Relaxed structures: GeSi7

One point defect at a time was put into GeSi7: Si vacancy (site 4 of 7); Si vacancy (site 5 of 7). The perfect cell has 32 atoms. Its lattice was held, and the atoms relaxed.

A neutral Si vacancy (site 4 of 7) in GeSi7 (Pm), 32-atom cell, relaxed in PBEsol (GPAW):
31
Lattice="6.3617 0 6.6648 -6.362 0 6.6651 6.3619 -7.7049 -0.0002" pbc="T T T"
Si 3.604 -3.858 2.248
Si -0.377 0 2.239
Si -3.869 0 4.316
Si 6.75 -3.912 4.5
Si 0.388 -3.793 4.5
Si 2.767 -3.842 4.455
Si 0.392 0 4.491
Si 2.745 0 4.457
Si 6.043 -1.786 5.348
Ge 3.52 -5.848 5.558
Ge 9.988 -5.784 5.596
Ge -2.842 -1.857 5.558
Ge 3.626 -1.921 5.596
Si 5.966 -5.85 5.735
Si -0.395 -1.855 5.735
Si 0.456 -5.85 7.681
Si 6.818 -1.855 7.681
Si 9.128 -5.785 7.846
Si 2.767 -1.92 7.846
Si 2.852 -5.846 7.881
Si -3.51 -1.858 7.881
Si 6.754 -5.903 8.058
Si 0.392 -1.802 8.058
Si -0.369 -3.913 8.893
Si 3.604 -3.847 8.913
Si 5.993 -3.792 8.892
Si 3.622 0 8.92
Si -2.521 0 9.052
Si 0.006 0 9.991
Si 2.767 -3.863 11.119
Si 6.043 -5.919 12.013

A neutral Si vacancy (site 5 of 7) in GeSi7 (Pm), 32-atom cell, spin-polarized, relaxed in PBEsol (GPAW):
31
Lattice="6.3617 0 6.6648 -6.362 0 6.6651 6.3619 -7.7049 -0.0002" pbc="T T T"
Si 3.595 -3.841 2.217
Si -0.318 0 2.461
Si 0.426 -3.868 4.426
Si 2.806 -3.88 4.436
Si 6.788 -3.836 4.425
Si -3.596 0 4.412
Si 2.148 0 4.519
Si 6.23 -5.976 5.355
Si -0.132 -1.729 5.355
Ge 9.856 -5.861 5.538
Ge 3.751 -5.826 5.544
Ge -2.611 -1.878 5.545
Ge 3.494 -1.844 5.538
Si -0.426 -5.806 5.573
Si 5.936 -1.899 5.573
Si 6.749 -5.834 7.712
Si 0.387 -1.871 7.712
Si 0.395 -5.826 7.817
Si 2.785 -5.8 7.791
Si 9.131 -5.795 7.839
Si -3.577 -1.905 7.791
Si 2.769 -1.91 7.839
Si 6.757 -1.879 7.817
Si 5.977 -3.874 8.838
Si -0.384 -3.831 8.838
Si 3.595 -3.864 8.882
Si -0.512 0 8.903
Si 3.661 0 8.907
Si -2.951 0 9.045
Si 2.806 -3.825 11.1
Si 0.401 0 11.091
